Relaxed structures: LiPd2Ge

One point defect at a time was put into LiPd2Ge: Ge vacancy; Li-on-Pd antisite. The perfect cell has 32 atoms. Its lattice was held, and the atoms relaxed.

LiPd2Ge (Fm-3m), relaxed in r2SCAN+D3(BJ) (our DFT code):
{"group": "Fm-3m", "cell": {"a": 5.984}, "sites": [["Ge", "4a", 0, 0, 0], ["Li", "4b", 0, 0, 0.5], ["Pd", "8c", 0.25, 0.25, 0.25]]}

A neutral Ge vacancy in LiPd2Ge (Fm-3m), 32-atom cell, relaxed in r2SCAN+D3(BJ) (our DFT code):
{"group": "Fm-3m", "cell": {"a": 11.967}, "sites": [["Ge", "4b", 0, 0, 0.5], ["Ge", "24d", 0, 0.25, 0.25], ["Li", "8c", 0.25, 0.25, 0.25], ["Li", "24e", 0, 0, 0.2478], ["Pd", "32f", 0.1246, 0.1246, 0.3754], ["Pd", "32f", 0.1246, 0.1246, 0.1246]]}

A neutral Li-on-Pd antisite in LiPd2Ge (Fm-3m), 32-atom cell, relaxed in r2SCAN (our DFT code):
{"group": "F-43m", "cell": {"a": 12.053}, "sites": [["Ge", "16e", 0.1244, 0.1244, 0.6244], ["Ge", "16e", 0.127, 0.127, 0.127], ["Li", "4a", 0, 0, 0], ["Li", "16e", 0.1237, 0.1237, 0.8763], ["Li", "16e", 0.1257, 0.1257, 0.3743], ["Pd", "4b", 0, 0, 0.5], ["Pd", "4c", 0.25, 0.25, 0.25], ["Pd", "4d", 0.25, 0.25, 0.75], ["Pd", "24f", 0, 0, 0.2505], ["Pd", "24g", 0.0027, 0.25, 0.75]]}

A neutral Li-on-Pd antisite in LiPd2Ge (Fm-3m), 32-atom cell, relaxed in PBEsol (VASP):
{"group": "F-43m", "cell": {"a": 11.979}, "sites": [["Ge", "16e", 0.1245, 0.1245, 0.6245], ["Ge", "16e", 0.1269, 0.1269, 0.1269], ["Li", "4a", 0, 0, 0], ["Li", "16e", 0.1234, 0.3766, 0.6234], ["Li", "16e", 0.1257, 0.1257, 0.3743], ["Pd", "4b", 0, 0, 0.5], ["Pd", "4c", 0.25, 0.25, 0.25], ["Pd", "4d", 0.25, 0.25, 0.75], ["Pd", "24f", 0, 0, 0.2506], ["Pd", "24g", 0.0026, 0.25, 0.75]]}

A neutral Li-on-Pd antisite in LiPd2Ge (Fm-3m), 32-atom cell, relaxed in r2SCAN+D3(BJ) (our DFT code):
{"group": "F-43m", "cell": {"a": 11.967}, "sites": [["Ge", "16e", 0.1244, 0.1244, 0.6244], ["Ge", "16e", 0.1266, 0.1266, 0.1266], ["Li", "4a", 0, 0, 0], ["Li", "16e", 0.1233, 0.1233, 0.8767], ["Li", "16e", 0.1258, 0.1258, 0.3742], ["Pd", "4b", 0, 0, 0.5], ["Pd", "4c", 0.25, 0.25, 0.25], ["Pd", "4d", 0.25, 0.25, 0.75], ["Pd", "24f", 0, 0, 0.2504], ["Pd", "24g", 0.0026, 0.25, 0.75]]}
